Tetragonal Mn2RuAuSb2 from first principles

This crystal was modelled from MnRhSb (F-43m) by replacing 50% of the Rh by Au in an ordered pattern, then replacing Rh by Ru.

How was it computed?
The geometry is from PBEsol (GPAW, 650 eV cutoff) under symmetry constraints. Values from the machine-learned potential MACE-MPA-0, r2SCAN (VASP) and mBEEF (VASP) follow a separate relaxation.

Computing times, on virtual CPUs of a shared Intel Xeon server
Method | k-points | One run
PBEsol (GPAW) | 8×8×6 | 1.9 min on 8 CPUs
r2SCAN (VASP) | 8×8×6 | not given
mBEEF (VASP) | 8×8×6 | not given
MACE-MPA-0 | n/a | under 1 s on 1 CPU
PBEsol+DMFT (w2dynamics) | 10×10×6 | not given
One run is the wall time to compute the 6-atom cell from scratch, at fixed geometry with those k-points, plus any analysis of its bands, orbitals and charges, which differs between methods. DMFT's k-points and times are for primitive cells, which can have fewer atoms, and one run covers its bands and all the iterations of its loop.

The formation energy's elemental references include antiferromagnetic fcc Mn. mBEEF is a meta-GGA that was fitted to molecules, solids and adsorption together. The density of states is a broadened average over interpolated bands, and can be 20% or more from the value at the Fermi level itself. The spins were started parallel, and another order may lie lower.

Where are the atoms?
The crystal is tetragonal, P-4m2 (No. 115), with a = 4.295 Å, c = 6.285 Å. Its sites are Mn 2g (0, 1/2, 0.237); Au 1c (1/2, 1/2, 1/2); Ru 1a (0, 0, 0); Sb 2g (1/2, 0, 0.232).

What does the calculation predict?
Property | PBEsol | MACE-MPA-0 | r2SCAN | mBEEF
Formation energy (eV/atom) | 0.084 | −0.039 | −0.213 | −0.280
Spin moment per atom (μB) | 1.18 | n/a | 1.29 | 1.32
Volume per atom (Å³) | 19.33 | 20.47 | 20.24 | 19.80
Bulk modulus (GPa) | n/a | 86 | n/a | n/a
Density of states at E_F (states/eV per atom) | 0.50 | n/a | 0.53 | 0.56

It has no band gap in PBEsol, and the states at the Fermi level are mainly Ru d and Mn d. LDA in the program VASP disagrees on the formation energy, giving 0.211 eV/atom. Dynamical mean-field theory (PBEsol+DMFT in w2dynamics; U = 6 eV and J = 0.76 eV on Mn d; U = 4.7 eV and J = 0.62 eV on Ru d; a static U of 2 eV on Sb p) describes the paramagnet at 600 K. Such results depend on U and J, and some true Mott insulators stay metals. The paramagnet is a bad metal, in which d electrons of Mn scatter too strongly to form quasiparticles, so it has no mass enhancement. It has unscreened d moments of up to 3.8 μB.

What is known of its stability?
At 0 K, MACE-MPA-0 finds no imaginary vibration in a supercell of 48 atoms. In PBEsol it is unstable against its elements.